Relaxed structures: CsCaBr3

Films of CsCaBr3 were cut with (100) or (110) faces. Each has the bulk's composition, and bare surfaces. Indices refer to the conventional cell of the ordered crystal (Cmcm). The in-plane lattice was held at the bulk's, and all atoms relaxed.

CsCaBr3 (Cmcm), relaxed in r2SCAN (our DFT code):
{"group": "Cmcm", "cell": {"a": 4.341, "b": 14.901, "c": 11.19}, "sites": [["Br", "4c", 0, 0.0486, 0.25], ["Br", "8f", 0, 0.3716, 0.0414], ["Ca", "4a", 0, 0, 0], ["Cs", "4c", 0, 0.2543, 0.75]]}

CsCaBr3 (Cmcm), relaxed in PBEsol (our DFT code):
{"group": "Cmcm", "cell": {"a": 4.291, "b": 14.637, "c": 11.046}, "sites": [["Br", "4c", 0, 0.05, 0.25], ["Br", "8f", 0, 0.3706, 0.0418], ["Ca", "4a", 0, 0, 0], ["Cs", "4c", 0, 0.2544, 0.75]]}

CsCaBr3 (Cmcm), relaxed in r2SCAN+D3(BJ) (our DFT code):
{"group": "Cmcm", "cell": {"a": 4.305, "b": 14.637, "c": 11.18}, "sites": [["Br", "4c", 0, 0.0465, 0.25], ["Br", "8f", 0, 0.3694, 0.0402], ["Ca", "4a", 0, 0, 0], ["Cs", "4c", 0, 0.2534, 0.75]]}

CsCaBr3 (Cmcm), relaxed in BLYP (SIESTA):
{"group": "Cmcm", "cell": {"a": 4.485, "b": 15.578, "c": 11.369}, "sites": [["Br", "4c", 0, 0.0541, 0.25], ["Br", "8f", 0, 0.375, 0.0435], ["Ca", "4a", 0, 0, 0], ["Cs", "4c", 0, 0.2572, 0.75]]}

The (100) surface of CsCaBr3 (Cmcm), 8.6 Å film, relaxed in r2SCAN (our DFT code):
40
Lattice="14.9037 0 0 0 11.1889 0 0 0 19.4366" pbc="T T F"
Br 7.286 2.797 6.072
Br 7.617 8.392 6.072
Cs 11.458 2.797 6.446
Cs 3.446 8.392 6.446
Br 2.081 0.382 6.451
Br 2.081 5.212 6.451
Br 12.823 5.977 6.451
Br 12.823 10.807 6.451
Ca 7.452 0 6.986
Ca 7.452 5.594 6.986
Ca 0 0 8.263
Ca 0 5.594 8.263
Cs 3.747 2.797 8.353
Cs 11.156 8.392 8.353
Br 9.431 0.455 8.78
Br 14.223 2.797 8.762
Br 9.431 5.139 8.78
Br 5.473 6.05 8.78
Br 0.681 8.392 8.762
Br 5.473 10.734 8.78
Br 1.979 0.455 10.656
Br 6.771 2.797 10.674
Br 1.979 5.139 10.656
Br 12.925 6.05 10.656
Br 8.132 8.392 10.674
Br 12.925 10.734 10.656
Cs 11.199 2.797 11.084
Cs 3.704 8.392 11.084
Ca 7.452 0 11.174
Ca 7.452 5.594 11.174
Ca 0 0 12.451
Ca 0 5.594 12.451
Br 9.533 0.382 12.986
Cs 4.006 2.797 12.991
Br 9.533 5.212 12.986
Br 5.371 5.977 12.986
Cs 10.898 8.392 12.991
Br 5.371 10.807 12.986
Br 14.738 2.797 13.365
Br 0.166 8.392 13.365

The (100) surface of CsCaBr3 (Cmcm), 8.6 Å film, relaxed in PBEsol (our DFT code):
40
Lattice="14.6365 0 0 0 11.0463 0 0 0 19.4366" pbc="T T F"
Br 7.186 2.762 6.089
Br 7.451 8.285 6.089
Br 2.057 0.368 6.492
Cs 11.253 2.762 6.513
Br 2.057 5.156 6.492
Br 12.579 5.891 6.492
Cs 3.383 8.285 6.513
Br 12.579 10.679 6.492
Ca 7.318 0 7.012
Ca 7.318 5.523 7.012
Ca 0 0 8.296
Ca 0 5.523 8.296
Cs 3.671 2.762 8.353
Cs 10.966 8.285 8.353
Br 9.279 0.449 8.795
Br 13.951 2.762 8.812
Br 9.279 5.074 8.795
Br 5.358 5.972 8.795
Br 0.686 8.285 8.812
Br 5.358 10.598 8.795
Br 1.96 0.449 10.641
Br 6.632 2.762 10.625
Br 1.96 5.074 10.641
Br 12.676 5.972 10.641
Br 8.004 8.285 10.625
Br 12.676 10.598 10.641
Ca 7.318 0 11.14
Cs 10.989 2.762 11.084
Ca 7.318 5.523 11.14
Cs 3.647 8.285 11.084
Ca 0 0 12.424
Ca 0 5.523 12.424
Br 9.375 0.368 12.945
Cs 3.935 2.762 12.924
Br 9.375 5.156 12.945
Br 5.261 5.891 12.945
Cs 10.702 8.285 12.924
Br 5.261 10.679 12.945
Br 14.504 2.762 13.347
Br 0.132 8.285 13.347

The (100) surface of CsCaBr3 (Cmcm), 8.6 Å film, relaxed in BLYP (SIESTA):
40
Lattice="15.5788 0 0 0 11.3688 0 0 0 19.4366" pbc="T T F"
Br 7.604 2.842 5.917
Br 7.974 8.527 5.917
Br 2.128 0.392 6.348
Br 2.128 5.293 6.348
Br 13.45 6.076 6.348
Br 13.45 10.977 6.348
Cs 12.032 2.842 6.38
Cs 3.547 8.527 6.38
Ca 7.789 0 6.959
Ca 7.789 5.684 6.959
Ca 0 0 8.157
Cs 3.931 2.842 8.215
Ca 0 5.684 8.157
Cs 11.647 8.527 8.215
Br 9.835 0.45 8.732
Br 14.831 2.842 8.728
Br 9.835 5.234 8.732
Br 5.744 6.135 8.732
Br 0.748 8.527 8.728
Br 5.744 10.918 8.732
Br 2.045 0.45 10.705
Br 7.041 2.842 10.709
Br 2.045 5.234 10.705
Br 13.533 6.135 10.705
Br 8.537 8.527 10.709
Br 13.533 10.918 10.705
Cs 11.721 2.842 11.222
Cs 3.858 8.527 11.222
Ca 7.789 0 11.279
Ca 7.789 5.684 11.279
Ca 0 0 12.478
Ca 0 5.684 12.478
Br 9.918 0.392 13.088
Cs 4.242 2.842 13.057
Br 9.918 5.293 13.088
Br 5.661 6.076 13.088
Cs 11.336 8.527 13.057
Br 5.661 10.977 13.088
Br 15.394 2.842 13.52
Br 0.185 8.527 13.52

The (110) surface of CsCaBr3 (Cmcm), 12.4 Å film, relaxed in r2SCAN (our DFT code):
30
Lattice="11.1889 0 0 0 7.7614 0 0 0 24.2874" pbc="T T F"
Br 0.266 6.593 6.59
Br 5.329 6.593 6.59
Cs 8.392 4.911 6.732
Br 2.797 1.871 7.586
Br 8.392 0.946 7.787
Ca 0.099 1.094 8.158
Ca 5.496 1.094 8.158
Cs 2.797 5.276 8.741
Br 6.055 3.622 9.501
Br 10.728 3.622 9.501
Br 0.516 7.714 10.721
Br 5.079 7.714 10.721
Cs 8.392 6.14 10.934
Br 2.797 3.198 11.92
Ca 0 2.457 12.144
Ca 5.594 2.457 12.144
Br 8.392 1.716 12.368
Cs 2.797 6.535 13.354
Br 6.11 4.962 13.566
Br 10.673 4.962 13.566
Br 0.461 1.292 14.786
Br 5.134 1.292 14.786
Cs 8.392 7.4 15.546
Ca 5.693 3.821 16.129
Ca 11.09 3.821 16.129
Br 2.797 3.969 16.5
Br 8.392 3.043 16.701
Cs 2.797 0.003 17.556
Br 5.86 6.083 17.698
Br 10.923 6.083 17.698

The (110) surface of CsCaBr3 (Cmcm), 12.4 Å film, relaxed in PBEsol (our DFT code):
30
Lattice="11.0463 0 0 0 7.6263 0 0 0 24.2874" pbc="T T F"
Br 0.248 6.508 6.669
Br 5.275 6.508 6.669
Cs 8.285 4.889 6.787
Br 8.285 1.211 7.505
Br 2.762 1.891 7.633
Ca 0.063 1.164 8.156
Ca 5.461 1.164 8.156
Cs 2.762 5.233 8.753
Br 5.985 3.628 9.562
Br 10.584 3.628 9.562
Br 0.441 7.586 10.679
Br 5.082 7.586 10.679
Cs 8.285 5.975 11.094
Br 2.762 3.138 11.901
Ca 0 2.414 12.144
Ca 5.523 2.414 12.144
Br 8.285 1.691 12.387
Cs 2.762 6.48 13.193
Br 5.964 4.869 13.608
Br 10.605 4.869 13.608
Br 0.462 1.2 14.725
Br 5.061 1.2 14.725
Cs 8.285 7.222 15.534
Ca 5.586 3.665 16.132
Ca 10.984 3.665 16.132
Br 8.285 2.937 16.655
Br 2.762 3.618 16.783
Cs 2.762 7.566 17.5
Br 5.771 5.947 17.619
Br 10.798 5.947 17.619

The (110) surface of CsCaBr3 (Cmcm), 12.4 Å film, relaxed in r2SCAN+D3(BJ) (our DFT code):
30
Lattice="11.1802 0 0 0 7.6292 0 0 0 24.2874" pbc="T T F"
Br 0.274 6.454 6.575
Br 5.316 6.454 6.575
Cs 8.385 4.807 6.763
Br 2.795 1.818 7.639
Br 8.385 0.876 7.867
Ca 0.097 1.058 8.176
Ca 5.493 1.058 8.176
Cs 2.795 5.201 8.765
Br 6.049 3.578 9.51
Br 10.722 3.578 9.51
Br 0.513 7.548 10.73
Br 5.077 7.548 10.73
Cs 8.385 6.024 10.946
Br 2.795 3.122 11.919
Ca 0 2.415 12.144
Ca 5.59 2.415 12.144
Br 8.385 1.708 12.369
Cs 2.795 6.435 13.342
Br 6.103 4.912 13.557
Br 10.667 4.912 13.557
Br 0.459 1.253 14.777
Br 5.132 1.253 14.777
Cs 8.385 7.258 15.522
Ca 5.688 3.773 16.112
Ca 11.083 3.773 16.112
Br 2.795 3.954 16.42
Br 8.385 3.013 16.649
Cs 2.795 0.023 17.524
Br 5.864 6.006 17.713
Br 10.906 6.006 17.713
